Relaxed structures: Hf4S3Se4Te

One point defect at a time was put into Hf4S3Se4Te: S vacancy (site 2 of 3); Se-on-S antisite (site 3 of 3); Li interstitial. The perfect cell has 24 atoms. Its lattice was held, and the atoms relaxed.

Hf4S3Se4Te (Pm), relaxed in r2SCAN+D3(BJ):
{"group": "Pm", "cell": {"a": 6.457, "b": 3.735, "c": 12.425, "beta": 90.02}, "sites": [["Hf", "1a", 0.003, 0, 0.9897], ["Hf", "1a", 0.9966, 0, 0.5173], ["Hf", "1b", 0.498, 0.5, 0.9903], ["Hf", "1b", 0.5032, 0.5, 0.5178], ["S", "1a", 0.3346, 0, 0.8798], ["S", "1a", 0.6639, 0, 0.6263], ["S", "1b", 0.1685, 0.5, 0.6252], ["Se", "1a", 0.669, 0, 0.1168], ["Se", "1b", 0.1645, 0.5, 0.117], ["Se", "1b", 0.8326, 0.5, 0.8645], ["Se", "1b", 0.8341, 0.5, 0.3893], ["Te", "1a", 0.3321, 0, 0.3661]]}

Hf4S3Se4Te (Pm), relaxed in rVV10:
{"group": "Pm", "cell": {"a": 6.526, "b": 3.777, "c": 12.394, "beta": 90.01}, "sites": [["Hf", "1a", 0.4978, 0, 0.01], ["Hf", "1a", 0.5037, 0, 0.4811], ["Hf", "1b", 0.0031, 0.5, 0.0109], ["Hf", "1b", 0.9969, 0.5, 0.482], ["S", "1a", 0.1684, 0, 0.3729], ["S", "1b", 0.3353, 0.5, 0.1219], ["S", "1b", 0.6635, 0.5, 0.3717], ["Se", "1a", 0.1638, 0, 0.8803], ["Se", "1a", 0.8326, 0, 0.1387], ["Se", "1a", 0.8338, 0, 0.6133], ["Se", "1b", 0.6693, 0.5, 0.8804], ["Te", "1b", 0.3317, 0.5, 0.6367]]}

A neutral S vacancy (site 2 of 3) in Hf4S3Se4Te (Pm), 24-atom cell, spin-polarized, relaxed in r2SCAN+D3(BJ):
23
Lattice="-6.4571 -3.7355 0.0011 6.4571 -3.7355 -0.0011 -0.0017 3.7355 12.425" pbc="T T T"
Hf -0.044 -5.604 0.12
Hf -3.24 -3.735 0.112
Hf 3.217 -3.735 0.134
Hf -0.044 -1.866 0.12
S -2.188 -5.598 1.494
S -2.188 -1.873 1.494
Se -5.402 -3.735 1.679
Se 1.038 -3.735 1.696
S -4.267 -1.891 4.629
S 2.19 -1.845 4.628
S -1.031 0 4.648
Hf -3.265 -3.735 6.025
Hf 3.235 -3.735 5.966
Hf -6.37 -1.942 6.054
Hf 0.087 -1.793 6.053
Se 1.073 -3.735 7.536
Se 1.101 0 7.658
Te -2.121 -1.874 7.856
Te 4.336 -1.862 7.855
Se 2.114 -1.863 10.971
Se -1.09 0 10.955
Se 5.358 0 10.964
Se 2.114 1.863 10.971

A neutral S vacancy (site 2 of 3) in Hf4S3Se4Te (Pm), 24-atom cell, spin-polarized, relaxed in rVV10:
23
Lattice="-6.5261 -3.777 -0.0006 6.5261 -3.777 0.0006 0.0015 3.777 12.3941" pbc="T T T"
Hf -0.042 -5.667 0.124
Hf -3.271 -3.777 0.114
Hf 3.257 -3.777 0.145
Hf -0.041 -1.887 0.124
S -2.21 -5.659 1.512
S -2.21 -1.895 1.512
Se -5.455 -3.777 1.709
Se 1.048 -3.777 1.732
S -4.31 -1.914 4.591
S 2.216 -1.863 4.591
S -1.042 0 4.607
Hf 3.269 -3.777 5.934
Hf -3.303 -3.777 5.998
Hf -6.44 -1.968 6.033
Hf 0.086 -1.809 6.033
Se 1.078 -3.777 7.54
Se 1.111 0 7.673
Te -2.147 -1.895 7.863
Te 4.38 -1.882 7.864
Se 2.142 -1.882 10.91
Se -1.092 0 10.893
Se 5.422 0 10.906
Se 2.142 1.882 10.91

A neutral Se-on-S antisite (site 3 of 3) in Hf4S3Se4Te (Pm), 24-atom cell, relaxed in r2SCAN+D3(BJ):
24
Lattice="-6.4571 -3.7355 0.0011 6.4571 -3.7355 -0.0011 -0.0017 3.7355 12.425" pbc="T T T"
Hf -0.032 -5.603 0.12
Hf -3.228 -3.737 0.109
Hf 3.229 -3.734 0.108
Hf -0.034 -1.868 0.109
S -2.175 -5.603 1.484
S -2.172 -1.868 1.478
Se -5.392 -3.741 1.669
Se 1.065 -3.73 1.668
Se -4.271 -1.868 4.493
S -1.074 -3.734 4.684
S 2.179 -1.868 4.669
S -1.074 -0.002 4.684
Hf 0.017 -5.603 6.031
Hf -3.228 -3.754 6.025
Hf 3.229 -3.717 6.024
Hf 0.033 -1.868 6.023
Se 1.087 -3.741 7.61
Se 1.087 0.006 7.61
Te -2.138 -1.868 7.899
Te 4.327 -1.868 7.913
Se 2.121 -1.868 10.964
Se -1.077 -0.003 10.959
Se 5.38 0.003 10.958
Se 2.124 1.868 10.96

A neutral Se-on-S antisite (site 3 of 3) in Hf4S3Se4Te (Pm), 24-atom cell, relaxed in rVV10:
24
Lattice="-6.5261 -3.777 -0.0006 6.5261 -3.777 0.0006 0.0015 3.777 12.3941" pbc="T T T"
Hf -0.031 -5.665 0.124
Hf -3.261 -3.779 0.109
Hf 3.265 -3.775 0.109
Hf -0.035 -1.888 0.111
S -2.2 -5.665 1.501
S -2.197 -1.888 1.492
Se -5.448 -3.784 1.7
Se 1.078 -3.77 1.701
Se -4.314 -1.888 4.444
S 2.204 -1.888 4.635
S -1.084 -3.774 4.652
S -1.084 -0.003 4.652
Hf 0.018 -5.665 6.014
Hf -3.266 -3.799 5.999
Hf 3.26 -3.755 5.999
Hf 0.029 -1.888 6.002
Se 1.101 -3.785 7.627
Se 1.101 0.008 7.627
Te -2.158 -1.888 7.919
Te 4.373 -1.888 7.934
Se 2.147 -1.888 10.901
Se -1.079 -0.004 10.895
Se 5.447 0.004 10.896
Se 2.15 1.888 10.896

A neutral Li interstitial in Hf4S3Se4Te (Pm), 24-atom cell, relaxed in r2SCAN+D3(BJ):
25
Lattice="-6.4571 -3.7355 0.0011 6.4571 -3.7355 -0.0011 -0.0017 3.7355 12.425" pbc="T T T"
Hf -0.07 -5.613 0.164
Hf -3.245 -3.735 0.23
Hf 3.226 -3.735 0.155
Hf -0.07 -1.858 0.164
S -2.191 -5.615 1.555
S -2.191 -1.856 1.555
Se -5.428 -3.735 1.73
Se 1.046 -3.735 1.69
S -1.028 -3.735 4.648
S -4.247 -1.861 4.581
S 2.21 -1.875 4.579
S -1.034 0 4.62
Hf -3.214 -3.735 5.935
Hf 3.267 -3.735 5.939
Hf 0.088 -5.623 5.956
Hf 0.088 -1.848 5.956
Se 1.118 -3.735 7.557
Se 1.13 0 7.563
Te -2.085 -1.893 7.831
Te 4.373 -1.842 7.83
Li -3.484 0 9.395
Se 2.102 -1.869 11.011
Se -1.125 0 10.995
Se 5.353 0 10.981
Se 2.102 1.869 11.011

A neutral Li interstitial in Hf4S3Se4Te (Pm), 24-atom cell, relaxed in rVV10:
25
Lattice="-6.5261 -3.777 -0.0006 6.5261 -3.777 0.0006 0.0015 3.777 12.3941" pbc="T T T"
Hf -0.069 -5.675 0.174
Hf -3.273 -3.777 0.243
Hf 3.267 -3.777 0.166
Hf -0.069 -1.879 0.174
S -2.213 -5.677 1.58
S -2.213 -1.877 1.58
Se 1.061 -3.777 1.727
Se -5.481 -3.777 1.765
S -4.289 -1.88 4.54
S 2.237 -1.897 4.54
S -1.039 -3.777 4.605
S -1.047 0 4.577
Hf 0.085 -5.688 5.926
Hf -3.25 -3.777 5.902
Hf 3.3 -3.777 5.913
Hf 0.085 -1.866 5.926
Se 1.122 -3.777 7.56
Se 1.141 0 7.572
Te -2.104 -1.919 7.835
Te 4.422 -1.858 7.835
Li -3.534 0 9.369
Se -1.126 0 10.941
Se 5.419 0 10.927
Se 2.127 -1.884 10.959
Se 2.127 1.884 10.959
